Computed properties of Cs2FeGeTe4 (I-42m)

Cs2FeGeTe4 was built from K2FeGeTe4 (I-42m) by replacing K by Cs.

Method
We optimised the atoms and lattice with plane-wave r2SCAN in our DFT code, keeping the symmetry. For comparison we relaxed it with the hybrid HSE06 (VASP).

Computing times, on virtual CPUs of a shared AMD EPYC server
Method | k-points | One run
r2SCAN (our DFT code) | 4×4×4 | 2 min on 1 CPU
r2SCAN (GPAW) | 4×4×4 | not given
r2SCAN+rVV10 (our DFT code) | 4×4×4 | 54 s on 1 CPU
HSE06 (VASP) | 2×2×2 | not given
One run is the wall time to compute the 8-atom cell from scratch, at fixed geometry with those k-points, plus any analysis of its bands, orbitals and charges, which differs between methods. Semilocal runs correct the energies, forces and stresses of HSE06 (VASP) for a coarse k-mesh, and a single run's time leaves them out.

Spin-orbit coupling is left out of the properties listed below, though the crystal holds Te. The HSE06 k-mesh is coarse, which can put its gap about 0.05 eV off. Bulk Cs2FeGeTe4 was computed with parallel spins. At its relaxed geometry under PBEsol, the lower of two antiparallel starts ends within 15 meV per magnetic atom, so the true order is left open.

Structure
The crystal is tetragonal (I-42m). Its primitive cell in JSON:
{"lattice_angstrom": [[3.6511, -4.5701, 4.5701], [3.6511, 4.5701, -4.5701], [-3.6511, 4.5701, 4.5701]], "species": ["Cs", "Cs", "Fe", "Ge", "Te", "Te", "Te", "Te"], "fractional": [[0.0, 0.5, 0.5], [0.5, 0.0, 0.5], [0.0, 0.0, 0.0], [0.5, 0.5, 0.0], [0.3963, 0.0982, 0.0], [0.9018, 0.9018, 0.298], [0.0982, 0.3963, 0.0], [0.6037, 0.6037, 0.702]]}

Properties
Method | Band gap (eV) | Formation energy (eV/atom) | Spin moment per atom (μB) | Volume per atom (Å³)
r2SCAN | 0.51 | −0.615 | 0.50 | 38.13
HSE06 | 1.37 | −0.654 | 0.50 | 38.73

In r2SCAN the valence edge is mainly Fe d; the conduction edge is mainly Fe d. Local-orbital LDA in the program CP2K disagrees on the volume per atom, giving 34.54 Å³. PBEsol in our DFT code disagrees on the formation energy, giving −0.418 eV/atom. The hybrid HSE06 in our DFT code has no result, as its electronic state failed the program's own checks. PBEsol+DMFT in the program w2dynamics has no result, as it moved more charge than its fixed density allows.

Stability
At 0 K, r2SCAN finds it unstable, with imaginary vibration at the zone centre (down to 116i cm⁻¹), though r2SCAN in the program GPAW finds no imaginary vibration at the zone centre.